Relaxed structures: Fe8Pt6CoPd

Hydrostatic pressure was applied to Fe8Pt6CoPd. The atoms and the lattice relaxed at each pressure.

Fe8Pt6CoPd (P-1), at 5 GPa, spin-polarized, relaxed in r2SCAN:
{"group": "P-1", "cell": {"a": 4.473, "b": 7.068, "c": 7.094, "alpha": 103.78, "beta": 94.95, "gamma": 99.03}, "sites": [["Co", "1e", 0.5, 0.5, 0], ["Fe", "2i", 0.05, 0.6733, 0.1189], ["Fe", "2i", 0.1619, 0.0478, 0.3831], ["Fe", "2i", 0.283, 0.4278, 0.6504], ["Fe", "2i", 0.4173, 0.7958, 0.8824], ["Pd", "1a", 0, 0, 0], ["Pt", "2i", 0.1574, 0.3686, 0.2613], ["Pt", "2i", 0.2797, 0.7423, 0.5087], ["Pt", "2i", 0.3938, 0.1217, 0.7595]]}

Fe8Pt6CoPd (P-1), at 5 GPa, spin-polarized, relaxed in PBEsol:
{"group": "P-1", "cell": {"a": 4.513, "b": 6.95, "c": 6.959, "alpha": 105.97, "beta": 91.27, "gamma": 101.69}, "sites": [["Co", "1e", 0.5, 0.5, 0], ["Fe", "2i", 0.0557, 0.6777, 0.1188], ["Fe", "2i", 0.1831, 0.0603, 0.377], ["Fe", "2i", 0.3088, 0.4377, 0.6361], ["Fe", "2i", 0.4308, 0.8021, 0.876], ["Pd", "1a", 0, 0, 0], ["Pt", "2i", 0.1363, 0.3753, 0.2486], ["Pt", "2i", 0.2523, 0.7494, 0.5017], ["Pt", "2i", 0.3819, 0.1296, 0.7573]]}

Fe8Pt6CoPd (P-1), at 10 GPa, spin-polarized, relaxed in r2SCAN:
{"group": "P-1", "cell": {"a": 4.445, "b": 7.017, "c": 7.045, "alpha": 103.85, "beta": 94.89, "gamma": 99.07}, "sites": [["Co", "1e", 0.5, 0.5, 0], ["Fe", "2i", 0.0503, 0.6734, 0.1185], ["Fe", "2i", 0.1627, 0.0481, 0.3825], ["Fe", "2i", 0.2835, 0.4282, 0.6501], ["Fe", "2i", 0.4174, 0.796, 0.8824], ["Pd", "1a", 0, 0, 0], ["Pt", "2i", 0.1572, 0.3688, 0.2608], ["Pt", "2i", 0.2788, 0.7424, 0.5084], ["Pt", "2i", 0.3932, 0.1218, 0.7593]]}

Fe8Pt6CoPd (P-1), at 10 GPa, spin-polarized, relaxed in PBEsol:
{"group": "P-1", "cell": {"a": 4.486, "b": 6.906, "c": 6.913, "alpha": 106.0, "beta": 91.22, "gamma": 101.72}, "sites": [["Co", "1e", 0.5, 0.5, 0], ["Fe", "2i", 0.056, 0.6777, 0.1187], ["Fe", "2i", 0.1831, 0.0602, 0.3769], ["Fe", "2i", 0.3085, 0.4377, 0.636], ["Fe", "2i", 0.4305, 0.8023, 0.8763], ["Pd", "1a", 0, 0, 0], ["Pt", "2i", 0.1368, 0.3753, 0.2485], ["Pt", "2i", 0.2524, 0.7495, 0.5019], ["Pt", "2i", 0.3818, 0.1299, 0.7573]]}

Fe8Pt6CoPd (P-1), at 15 GPa, spin-polarized, relaxed in r2SCAN:
{"group": "P-1", "cell": {"a": 4.42, "b": 6.969, "c": 7.003, "alpha": 103.92, "beta": 94.85, "gamma": 99.12}, "sites": [["Co", "1e", 0.5, 0.5, 0], ["Fe", "2i", 0.0505, 0.6735, 0.1183], ["Fe", "2i", 0.1629, 0.0482, 0.3823], ["Fe", "2i", 0.2836, 0.4283, 0.6499], ["Fe", "2i", 0.4173, 0.7963, 0.8825], ["Pd", "1a", 0, 0, 0], ["Pt", "2i", 0.1572, 0.3688, 0.2605], ["Pt", "2i", 0.2785, 0.7424, 0.5083], ["Pt", "2i", 0.3929, 0.122, 0.7592]]}

Fe8Pt6CoPd (P-1), at 15 GPa, spin-polarized, relaxed in PBEsol:
{"group": "P-1", "cell": {"a": 4.46, "b": 6.865, "c": 6.871, "alpha": 106.02, "beta": 91.19, "gamma": 101.72}, "sites": [["Co", "1e", 0.5, 0.5, 0], ["Fe", "2i", 0.0563, 0.6777, 0.1187], ["Fe", "2i", 0.1833, 0.0601, 0.3765], ["Fe", "2i", 0.3084, 0.4379, 0.636], ["Fe", "2i", 0.4303, 0.8026, 0.8764], ["Pd", "1a", 0, 0, 0], ["Pt", "2i", 0.1371, 0.3753, 0.2484], ["Pt", "2i", 0.2523, 0.7496, 0.502], ["Pt", "2i", 0.3814, 0.1301, 0.7573]]}

Fe8Pt6CoPd (P-1), at 20 GPa, spin-polarized, relaxed in r2SCAN:
{"group": "P-1", "cell": {"a": 4.399, "b": 6.924, "c": 6.962, "alpha": 104.03, "beta": 94.71, "gamma": 99.25}, "sites": [["Co", "1e", 0.5, 0.5, 0], ["Fe", "2i", 0.0507, 0.6737, 0.1182], ["Fe", "2i", 0.1635, 0.0485, 0.3818], ["Fe", "2i", 0.2843, 0.4288, 0.6493], ["Fe", "2i", 0.4176, 0.7966, 0.8824], ["Pd", "1a", 0, 0, 0], ["Pt", "2i", 0.1566, 0.3691, 0.2598], ["Pt", "2i", 0.2775, 0.7426, 0.508], ["Pt", "2i", 0.3924, 0.1223, 0.7591]]}

Fe8Pt6CoPd (P-1), at 20 GPa, spin-polarized, relaxed in PBEsol:
{"group": "P-1", "cell": {"a": 4.436, "b": 6.828, "c": 6.831, "alpha": 106.02, "beta": 91.17, "gamma": 101.73}, "sites": [["Co", "1e", 0.5, 0.5, 0], ["Fe", "2i", 0.0566, 0.6778, 0.1188], ["Fe", "2i", 0.1837, 0.0602, 0.3763], ["Fe", "2i", 0.3084, 0.438, 0.6359], ["Fe", "2i", 0.4303, 0.8029, 0.8765], ["Pd", "1a", 0, 0, 0], ["Pt", "2i", 0.1373, 0.3753, 0.2482], ["Pt", "2i", 0.2521, 0.7497, 0.5021], ["Pt", "2i", 0.381, 0.1304, 0.7573]]}
